Relaxed structures: WSSe

In WSSe, one S atom in 8 was replaced by Cl or As. All runs used one cell of 24 atoms, in which the atoms and the lattice relaxed.

As substituting for S in WSSe (P-6m2), 1 in 8, relaxed in PBE+D3(BJ) (GPAW):
{"group": "P3m1", "cell": {"a": 6.46, "c": 12.314}, "sites": [["As", "1a", 0, 0, 0.8893], ["S", "1a", 0, 0, 0.6265], ["S", "3d", 0.0008, 0.5004, 0.8748], ["S", "3d", 0.5015, 0.0029, 0.6246], ["Se", "1c", "2/3", "1/3", 0.1106], ["Se", "1c", "2/3", "1/3", 0.3869], ["Se", "3d", 0.1662, 0.3325, 0.1107], ["Se", "3d", 0.1667, 0.3334, 0.3872], ["W", "1a", 0, 0, 0.2488], ["W", "1c", "2/3", "1/3", 0.7508], ["W", "3d", 0.0002, 0.5001, 0.2486], ["W", "3d", 0.1676, 0.3353, 0.7499]]}
